Relaxed structures: BaSc2FeO6

In BaSc2FeO6, every Sc atom was replaced by Y or La. Each began in the structure of BaSc2FeO6, and the atoms and the lattice relaxed within its symmetry.

BaY2FeO6 (R-3), spin-polarized, relaxed in PBEsol (VASP) (doubtful):
{"group": "R-3", "cell": {"a": 5.956, "c": 13.733}, "sites": [["Ba", "3b", 0, 0, 0.5], ["Fe", "3a", 0, 0, 0], ["O", "18f", 0.0252, 0.2706, 0.9182], ["Y", "6c", 0, 0, 0.2084]]}

BaLa2FeO6 (R-3), spin-polarized, unstable to distortion according to a learned potential, relaxed in r2SCAN (VASP):
{"group": "R-3", "cell": {"a": 6.174, "c": 13.61}, "sites": [["Ba", "3b", 0, 0, 0.5], ["Fe", "3a", 0, 0, 0], ["La", "6c", 0, 0, 0.2251], ["O", "18f", 0.0083, 0.7502, 0.0812]]}

BaLa2FeO6 (R-3), spin-polarized, unstable to distortion according to a learned potential, relaxed in PBEsol (VASP):
{"group": "R-3", "cell": {"a": 6.131, "c": 13.479}, "sites": [["Ba", "3b", 0, 0, 0.5], ["Fe", "3a", 0, 0, 0], ["La", "6c", 0, 0, 0.2248], ["O", "18f", 0.0096, 0.7508, 0.0816]]}

BaLa2FeO6 (R-3), held on the lattice of BaSc2FeO6, spin-polarized, relaxed in r2SCAN (VASP):
{"group": "R-3", "cell": {"a": 5.742, "c": 13.923}, "sites": [["Ba", "3b", 0, 0, 0.5], ["Fe", "3a", 0, 0, 0], ["La", "6c", 0, 0, 0.2392], ["O", "18f", 0.0249, 0.752, 0.0771]]}

BaLa2FeO6 (R-3), held on the lattice of BaSc2FeO6, spin-polarized, relaxed in PBEsol (VASP):
{"group": "R-3", "cell": {"a": 5.701, "c": 13.863}, "sites": [["Ba", "3b", 0, 0, 0.5], ["Fe", "3a", 0, 0, 0], ["La", "6c", 0, 0, 0.2383], ["O", "18f", 0.0261, 0.7536, 0.0779]]}
